Relaxed structures: RuAl

Biaxial strain was applied to RuAl in the (111) plane. Positive strain is tensile. The atoms and the rest of the lattice relaxed, so that the only stress is the imposed one.

RuAl (Pm-3m), -0.5% biaxial strain in the (111) plane, relaxed in PBEsol (VASP):
{"group": "R-3m", "cell": {"a": 4.188, "c": 5.173}, "sites": [["Al", "3a", 0, 0, 0], ["Ru", "3b", 0, 0, 0.5]]}

RuAl (Pm-3m), +0.5% biaxial strain in the (111) plane, relaxed in PBEsol (VASP):
{"group": "R-3m", "cell": {"a": 4.23, "c": 5.139}, "sites": [["Al", "3a", 0, 0, 0], ["Ru", "3b", 0, 0, 0.5]]}

RuAl (Pm-3m), +1% biaxial strain in the (111) plane, relaxed in PBEsol (VASP):
{"group": "R-3m", "cell": {"a": 4.251, "c": 5.124}, "sites": [["Al", "3a", 0, 0, 0], ["Ru", "3b", 0, 0, 0.5]]}

RuAl (Pm-3m), +1% biaxial strain in the (111) plane, other dimensions held, relaxed in PBEsol (VASP):
{"group": "R-3m", "cell": {"a": 4.251, "c": 5.155}, "sites": [["Al", "3a", 0, 0, 0], ["Ru", "3b", 0, 0, 0.5]]}
